Computed properties of FeMnPt3Ni (P4mm)

This crystal was built from FeCoPt3Ni (P4mm; itself made from CoPt by substitution) by replacing Co by Mn.

Method
VASP relaxed the cell in PBEsol, with PBE PAW potentials (Mn_pv, Fe, Ni, Pt), a 500 eV cutoff, Gaussian smearing of 0.1 eV. That geometry also served for r2SCAN (Quantum ESPRESSO). A copy was also relaxed with the machine-learned potential PET-OMat-S and BEEF-vdW (VASP).

Computing times, on virtual CPUs of a shared Intel Xeon server
Method | k-points | One run
PBEsol (VASP) | 14×14×4 | not given
BEEF-vdW (VASP) | 14×14×4 | not given
r2SCAN (Quantum ESPRESSO) | 14×14×4 | 17 min on 16 CPUs
PET-OMat-S | n/a | under 1 s on 1 CPU
PBEsol+DMFT (w2dynamics) | 18×18×4 | not given
One run is the wall time to compute the 6-atom cell from scratch, at fixed geometry with those k-points, plus any analysis of its bands, orbitals and charges, which differs between methods. DMFT's k-points and times are for primitive cells, which can have fewer atoms, and one run covers its bands and all the iterations of its loop.

The formation energy's elemental references include antiferromagnetic fcc Mn. BEEF-vdW is a GGA with nonlocal correlation for dispersion forces, fitted with surface chemistry in mind. The density of states is a broadened average over interpolated bands, and can be 20% or more from the value at the Fermi level itself. Bulk FeMnPt3Ni was computed with parallel spins. At its relaxed geometry under PBEsol, one antiparallel start ends about 130 meV per magnetic atom lower, so the moment, gap and stability given are not the ground state's.

Structure
The crystal is tetragonal (P4mm). Its primitive cell in extended XYZ format, in Å:
6
Lattice="2.7099 0 0 0 2.7099 0 0 0 10.9355" pbc="T T T"
Fe 0 0 3.607
Mn 0 0 7.315
Ni 0 0 0.015
Pt 1.355 1.355 1.803
Pt 1.355 1.355 5.438
Pt 1.355 1.355 9.161

Properties
Property | PBEsol | PET-OMat-S | r2SCAN | BEEF-vdW
Formation energy (eV/atom) | −0.170 | −0.243 | n/a | −0.219
Spin moment per atom (μB) | 1.18 | n/a | 1.30 | 1.44
Volume per atom (Å³) | 13.38 | 13.13 | n/a | 14.39
Bulk modulus (GPa) | n/a | 269 | n/a | n/a
Density of states at E_F (states/eV per atom) | 1.29 | n/a | 0.98 | 1.05

It has no band gap in PBEsol, and the states at the Fermi level are mainly Pt d and Ni d. Dynamical mean-field theory (PBEsol+DMFT in w2dynamics; U = 6.6 eV and J = 0.82 eV on Fe d; U = 6 eV and J = 0.76 eV on Mn d; U = 8.5 eV and J = 0.93 eV on Ni d) describes the paramagnet at 600 K. Such results depend on U and J. The paramagnet is a bad metal, in which d electrons of Fe and Mn scatter too strongly to form quasiparticles, so it has no mass enhancement. It has unscreened d moments of up to 3.7 μB.

Stability
At 0 K, PET-OMat-S finds no imaginary vibration at the zone centre.